Relaxed structures: Zn2AsBr

In Zn2AsBr, every As atom was replaced by P, Sb or Bi. Each began in the structure of Zn2AsBr, and the atoms and the lattice relaxed within its symmetry.

Zn2AsBr (P3m1), relaxed in PBE+D3(BJ) (VASP):
{"group": "P3m1", "cell": {"a": 4.125, "c": 6.832}, "sites": [["As", "1a", 0, 0, 0.9009], ["Br", "1c", "2/3", "1/3", 0.3731], ["Zn", "1a", 0, 0, 0.5561], ["Zn", "1c", "2/3", "1/3", 0.9239]]}

Zn2SbBr (P3m1), held on the lattice of Zn2AsBr, relaxed in PBE+D3(BJ) (VASP):
{"group": "P3m1", "cell": {"a": 4.126, "c": 6.832}, "sites": [["Br", "1c", "2/3", "1/3", 0.363], ["Sb", "1a", 0, 0, 0.8907], ["Zn", "1a", 0, 0, 0.5257], ["Zn", "1c", "2/3", "1/3", 0.9746]]}
